Crystal record: Pb3Zn3S5Se (P3m1)

This crystal was derived from Hg3Zn3S5Se (P3m1; itself made from ZnS by substitution) by replacing Hg by Pb.

Method
The geometry is from PBEsol (VASP, 450 eV cutoff) under symmetry constraints. Values from the machine-learned potential MACE-MPA-0 follow a separate relaxation.

Computing times, on virtual CPUs of a shared server
Method | k-points | One run
PBEsol (VASP) | 7×7×1 | 2.6 min on 1 CPU
MACE-MPA-0 | n/a | under 1 s on 1 CPU
One run is the wall time to compute the 12-atom cell from scratch, at fixed geometry with those k-points, plus any analysis of its bands, orbitals and charges, which differs between methods.

A machine-learned potential finds that this structure, once disturbed, distorts and gains at least 55 meV per atom. Spin-orbit coupling is left out of the properties listed below, though the crystal holds Pb. The formation energy's elemental references include the S8 molecule. In PBEsol, the conduction edge lies off the points of symmetry and was only roughly located, which at times puts the electron mass 10% or more off. In PBEsol, the valence edge lies off the points of symmetry and was only roughly located, which at times puts the hole mass 10% or more off.

Structure
The crystal is trigonal (P3m1). Its primitive cell in fractional coordinates:
a, b, c = 3.891, 3.891, 23.549 Å; α, β, γ = 90°, 90°, 120°
S 0.6667 0.3333 0.9877
S 0.3333 0.6667 0.4484
S 0.3333 0.6667 0.7857
S 0.6667 0.3333 0.3185
S 0 0 0.1164
Zn 0.3333 0.6667 0.3446
Zn 0 0 0.4722
Zn 0 0 0.0133
Se 0 0 0.5812
Pb 0.6667 0.3333 0.8499
Pb 0.3333 0.6667 0.6519
Pb 0.6667 0.3333 0.1802

Properties
Band gap (eV): PBEsol gives 0.53
Formation energy (eV/atom): PBEsol gives −0.497, MACE-MPA-0 gives −0.528
Volume per atom (Å³): PBEsol gives 25.73, MACE-MPA-0 gives 27.31
Harmonic-mean electron mass (m_e): PBEsol gives 1.104
Harmonic-mean hole mass (m_e): PBEsol gives 0.59

In PBEsol the gap is indirect; the valence edge is mainly S p.

Stability
At 0 K, MACE-MPA-0 finds a vibration that is very soft or unstable.